Relaxed structures: TaAs

Biaxial strain was applied to TaAs in the (001) plane. Positive strain is tensile. The atoms and the rest of the lattice relaxed, so that the only stress is the imposed one.

TaAs (I41md), -1% biaxial strain in the (001) plane, relaxed in PBEsol (VASP):
{"group": "I4_1md", "cell": {"a": 3.398, "c": 11.727}, "sites": [["As", "4a", 0, 0, 0.8331], ["Ta", "4a", 0, 0, 0.2499]]}

TaAs (I41md), -1% biaxial strain in the (001) plane, relaxed in PBE (CP2K):
{"group": "I4_1md", "cell": {"a": 3.427, "c": 11.882}, "sites": [["As", "4a", 0, 0, 0.8332], ["Ta", "4a", 0, 0, 0.2498]]}

TaAs (I41md), -0.5% biaxial strain in the (001) plane, relaxed in PBEsol (VASP):
{"group": "I4_1md", "cell": {"a": 3.415, "c": 11.668}, "sites": [["As", "4a", 0, 0, 0.8328], ["Ta", "4a", 0, 0, 0.2502]]}

TaAs (I41md), -0.5% biaxial strain in the (001) plane, relaxed in PBE (CP2K):
{"group": "I4_1md", "cell": {"a": 3.445, "c": 11.814}, "sites": [["As", "4a", 0, 0, 0.8329], ["Ta", "4a", 0, 0, 0.2501]]}

TaAs (I41md), +0.5% biaxial strain in the (001) plane, relaxed in PBEsol (VASP):
{"group": "I4_1md", "cell": {"a": 3.449, "c": 11.532}, "sites": [["As", "4a", 0, 0, 0.8322], ["Ta", "4a", 0, 0, 0.2508]]}

TaAs (I41md), +0.5% biaxial strain in the (001) plane, relaxed in PBE (CP2K):
{"group": "I4_1md", "cell": {"a": 3.479, "c": 11.692}, "sites": [["As", "4a", 0, 0, 0.8324], ["Ta", "4a", 0, 0, 0.2506]]}

TaAs (I41md), +1% biaxial strain in the (001) plane, relaxed in PBEsol (VASP):
{"group": "I4_1md", "cell": {"a": 3.467, "c": 11.481}, "sites": [["As", "4a", 0, 0, 0.832], ["Ta", "4a", 0, 0, 0.251]]}

TaAs (I41md), +1% biaxial strain in the (001) plane, relaxed in PBE (GPAW):
{"group": "I4_1md", "cell": {"a": 3.5, "c": 11.631}, "sites": [["As", "4a", 0, 0, 0.8322], ["Ta", "4a", 0, 0, 0.2508]]}

TaAs (I41md), +1% biaxial strain in the (001) plane, other dimensions held, relaxed in PBEsol (VASP):
{"group": "I4_1md", "cell": {"a": 3.467, "c": 11.601}, "sites": [["As", "4a", 0, 0, 0.8323], ["Ta", "4a", 0, 0, 0.2507]]}

TaAs (I41md), +1% biaxial strain in the (001) plane, other dimensions held, relaxed in PBE (CP2K):
{"group": "I4_1md", "cell": {"a": 3.497, "c": 11.754}, "sites": [["As", "4a", 0, 0, 0.8325], ["Ta", "4a", 0, 0, 0.2505]]}
